Tetragonal In4GaBi5 from first principles

In4GaBi5 was built from In4GaSb5 (I-4m2; itself made from InSb by substitution) by replacing Sb by Bi.

PBE: plane-wave DFT (our DFT code), gave the structure
PET-OMAD-S: machine-learned potential, relaxed for itself

Computing times, on virtual CPUs of a shared Intel Xeon (Granite Rapids) server
Method | k-points | One run
PBE (our DFT code) | 6×6×6 | 4.2 min on 1 CPU
r2SCAN+rVV10 (VASP) | 6×6×6 | not given
PET-OMAD-S | n/a | under 1 s on 1 CPU
One run is the wall time to compute the 10-atom cell from scratch, at fixed geometry with those k-points, plus any analysis of its bands, orbitals and charges, which differs between methods.

The density of states is a broadened average over interpolated bands, and can be 20% or more from the value at the Fermi level itself. The orbitals' densities at the program's own Fermi level add up to more than the PBE density of states. Two such values in three are over 10% too low, and some by half.

The crystal is tetragonal (I-4m2). Its primitive cell in JSON:
{"lattice_angstrom": [[0.0, -4.8003, 0.0], [-4.8003, 0.0, 0.0], [2.4002, -2.4002, -16.8743]], "species": ["Ga", "In", "In", "In", "In", "Bi", "Bi", "Bi", "Bi", "Bi"], "fractional": [[0.0, 0.0, 0.0], [0.5964, 0.4036, 0.8072], [0.4036, 0.5964, 0.1928], [0.8012, 0.1988, 0.3976], [0.1988, 0.8012, 0.6024], [0.9549, 0.5451, 0.0901], [0.3524, 0.1476, 0.2951], [0.75, 0.75, 0.5], [0.1476, 0.3524, 0.7049], [0.5451, 0.9549, 0.9099]]}

Property | PBE | PET-OMAD-S
Formation energy (eV/atom) | 0.016 | 0.057
Volume per atom (Å³) | 38.88 | 36.64
Bulk modulus (GPa) | 31 | 36
Density of states at E_F (states/eV per atom) | 0.14 | n/a
Shear modulus (GPa) | 13 | 14
Debye temperature from elasticity (K) | 138 | 142
Highest phonon at Γ (cm⁻¹) | 162 | 164

It has no band gap in PBE.

At 0 K, PBE finds no imaginary vibration at the zone centre.